Cubic Er4CrGa12 from first principles

The starting structure is that of Y4FeGa12 (Im-3m), with Y replaced by Er, and Fe replaced by Cr.

Method
VASP relaxed the atoms and the lattice in PBE, with PBE PAW potentials (Cr_pv, Ga_d, Er_3), a 520 eV cutoff, Gaussian smearing of 0.1 eV and 5×5×5 k-points along the computed cell's own vectors. The spins are collinear and spin–orbit coupling is left out, so no moment has an orbital part. An atom's moment is the part within a sphere round it, so the atoms' moments needn't add up to the cell's. In a test, such moments on V to Ni lay typically 0.2 to 0.4 μB from measured ordered moments.

Computing times, on virtual CPUs of a shared server
Method | k-points | Work | Runs | Total CPU time
PBE (VASP) | 5×5×5 | 1 cell of 17 atoms, relaxed | 2 | 38 min
A total includes any relaxation, mostly from another method's geometry, and further runs for band edges, spin states, other properties or references, whose cells and meshes can differ.

The 4f electrons of Er are frozen in the core, as in Er³⁺, so no computed moment includes theirs. By Hund's rules the free ion has 9 μB, from spin and orbit together, and a crystal's field can lower that. The PBE formation energy is against the pure elements, each relaxed by the same method, and has no fitted corrections. In a test on known compounds, such values lay typically 0.05 eV per atom from measured enthalpies, and over 0.18 in one case of ten. It doesn't show whether the crystal is stable against other compounds.

Structure
The crystal is cubic, Im-3m (No. 229), with a = 8.587 Å. These and the sites are of the conventional cell, and the computed one has 17 atoms.

Element | Site | Position | Spin moment in PBE, without the 4f electrons of Er (μB)
Cr | 2a | 0, 0, 0 | 1.51
Ga | 12d | 0, 1/4, 1/2 | 0.00
Ga | 12e | 0, 0, 0.2869 | −0.02
Er | 8c | 1/4, 1/4, 1/4 | −0.04

Results
Property | Method and value
Net spin moment of the 17-atom cell, without the 4f electrons of Er | PBE gives 1.27 μB
Formation energy | PBE gives −0.474 eV/atom
Volume | PBE gives 18.63 Å³ per atom

In PBE the state given has parallel spins, and no gap or one of under 0.1 eV. Its spins started with sizes of 3 μB on Cr. The crystal was relaxed from a start with parallel spins. No other order was tried, so the true one is left open. The relaxation kept the symmetry of the atoms and their starting spins. Any distortions of under 0.02 Å were then averaged out.